Computed properties of Sn2BiSbTe5 (R3m)

The starting structure is that of Ge2Bi2Te5 (R3m), with half of the Bi replaced by Sb and Ge replaced by Sn in one ordered arrangement.

Structure relaxed by r2SCAN+rVV10 in our DFT code. Relaxed separately: rVV10 (our DFT code), vdW-DF-cx (VASP) and BEEF-vdW (VASP).

Computing times, on virtual CPUs of a shared AMD EPYC server
Method | k-points | One run
r2SCAN+rVV10 (our DFT code) | 7×7×7 | 2.8 min on 2 CPUs
rVV10 (our DFT code) | 7×7×7 | 2.8 min on 1 CPU
vdW-DF-cx (VASP) | 7×7×7 | not given
BEEF-vdW (VASP) | 7×7×7 | not given
LAK (VASP) | 7×7×7 | not given
HSE06 (our DFT code) | 7×7×7 | 3 min on 16 CPUs
One run is the wall time to compute the 9-atom cell from scratch, at fixed geometry with those k-points, plus any analysis of its bands, orbitals and charges, which differs between methods.

BEEF-vdW is a GGA with nonlocal correlation for dispersion forces, fitted with surface chemistry in mind.

Trigonal, R3m (No. 160, hexagonal axes), with a = 4.363 Å, c = 55.011 Å
Sn 3a (0, 0, 0.0895), 3a (0, 0, 0.4949)
Sb 3a (0, 0, 0.3080)
Te 3a (0, 0, 0.6048), 3a (0, 0, 0.7992), 3a (0, 0, 0.2029), 3a (0, 0, 0.0042), 3a (0, 0, 0.3944)
Bi 3a (0, 0, 0.9022)

Sn has 6 Te at 2.97 to 3.46 Å; Bi has 6 Te at 3.09 to 3.20 Å; Sb has 6 Te at 3.00 to 3.22 Å.

At 0 K, r2SCAN+rVV10 finds no imaginary vibration at the zone centre.

Formation energy (eV/atom): r2SCAN+rVV10 gives −0.217, rVV10 gives −0.212, vdW-DF-cx gives −0.214, BEEF-vdW gives −0.220
Volume per atom (Å³): r2SCAN+rVV10 gives 33.59, rVV10 gives 35.37, vdW-DF-cx gives 32.81, BEEF-vdW gives 36.49
Bulk modulus (GPa): rVV10 gives 30
Shear modulus (GPa): rVV10 gives 12
Highest TO phonon at Γ (cm⁻¹): r2SCAN+rVV10 gives 161, rVV10 gives 148

It has no band gap in r2SCAN+rVV10.